ScLiHfSe4 (Imma)

ScLiHfSe4 was built from ScCuHfSe4 (Imma) by replacing Cu by Li.

The geometry is from r2SCAN (VASP, 520 eV cutoff) under symmetry constraints. Single-point runs followed with the hybrid HSE06 (VASP). Values from PBEsol (VASP) follow a separate relaxation.

Computing times, on virtual CPUs of a shared Intel Xeon server
Method | k-points | One run
r2SCAN (VASP) | 5×5×5 | not given
r2SCAN (GPAW) | 5×5×5 | 31 min on 8 CPUs
PBEsol (VASP) | 5×5×5 | not given
SCAN+rVV10 (VASP) | 5×5×5 | not given
HSE06 (VASP) | 3×3×3 | not given
PBEsol0 (VASP) | 2×2×2 | not given
One run is the wall time to compute the 14-atom cell from scratch, at fixed geometry with those k-points, plus any analysis of its bands, orbitals and charges, which differs between methods. Semilocal runs correct the energies, forces and stresses of PBEsol0 (VASP) for a coarse k-mesh, and a single run's time leaves them out.

The crystal is orthorhombic (Imma). Its primitive cell in POSCAR format:
ScLiHfSe4
1.0
-3.8898 3.9303 5.5389
3.8898 -3.9303 5.5389
3.8898 3.9303 -5.5389
Sc Li Se Hf
2 2 8 2
Direct
0.5 0 0.5
0 0 0
0.3701 0.6201 0.75
0.6299 0.3799 0.25
0.7613 0.2466 0.5147
0.2387 0.7534 0.4853
0.2319 0.2466 0.9853
0.7681 0.7534 0.0147
0.7604 0.249 0.9886
0.2396 0.751 0.0114
0.7604 0.7718 0.5114
0.2396 0.2282 0.4886
0 0.5 0
0 0 0.5

Band gap (eV): r2SCAN gives 1.18, HSE06 gives 1.62, PBEsol gives 0.68
Formation energy (eV/atom): r2SCAN gives −1.720, PBEsol gives −1.463
Volume per atom (Å³): r2SCAN gives 24.19, PBEsol gives 23.52
Harmonic-mean electron mass (m_e): r2SCAN gives 0.425, PBEsol gives 0.350
Harmonic-mean hole mass (m_e): r2SCAN gives 0.40, PBEsol gives 0.32

In r2SCAN the gap is direct; the valence edge is mainly Se p; the conduction edge is mainly Hf d and Sc d. The hybrid PBEsol0 in the program VASP disagrees on the band gap, giving 2.23 eV.

At 0 K, the machine-learned potential MACE-MPA-0+D3(BJ) finds no imaginary vibration at the zone centre.